Trigonal TaW2SnS8 from first principles

The starting structure is that of WS2 (P6_3/mmc), with 1/4 of the W replaced by Ta and 1/4 of the W replaced by Sn in one ordered arrangement.

VASP relaxed the cell in r2SCAN+D3(BJ), with PBE PAW potentials (S, Sn_d, Ta_pv, W_sv), a 450 eV cutoff, Gaussian smearing of 0.1 eV.

Computing times, on virtual CPUs of a shared Intel Xeon server
Method | k-points | One run
r2SCAN+D3(BJ) (VASP) | 12×12×2 | not given
r2SCAN+D3(BJ) (GPAW) | 12×12×2 | 6.4 min on 8 CPUs
r2SCAN+rVV10 (VASP) | 12×12×2 | not given
One run is the wall time to compute the 12-atom cell from scratch, at fixed geometry with those k-points, plus any analysis of its bands, orbitals and charges, which differs between methods.

The formation energy's elemental references include the S8 molecule. The density of states is a broadened average over interpolated bands, and can be 20% or more from the value at the Fermi level itself. The k-mesh alone can make changes of about 3% in the density of states, so its trend here is hardly resolved.

The crystal is trigonal (P3m1). Its primitive cell in extended XYZ format, in Å:
12
Lattice="1.6528 0 2.8627 1.6528 0 -2.8627 0 24.5357 0" pbc="T T T"
S 1.653 7.62 0.954
S 0 1.54 0
S 1.653 10.733 0.954
S 0 4.571 0
S 1.653 19.987 0.954
S 0 13.697 0
S 1.653 23.02 0.954
S 0 16.975 0
Sn 1.653 15.332 0.954
Ta 0 9.18 0
W 1.653 3.054 0.954
W 0 21.505 0

Property | r2SCAN+D3(BJ)
Formation energy (eV/atom) | −0.796
Volume per atom (Å³) | 19.35
Density of states within 0.4 eV of E_F (states/eV per atom) | 0.20

It has no band gap in r2SCAN+D3(BJ), and the states at the Fermi level are mainly Ta d and S p.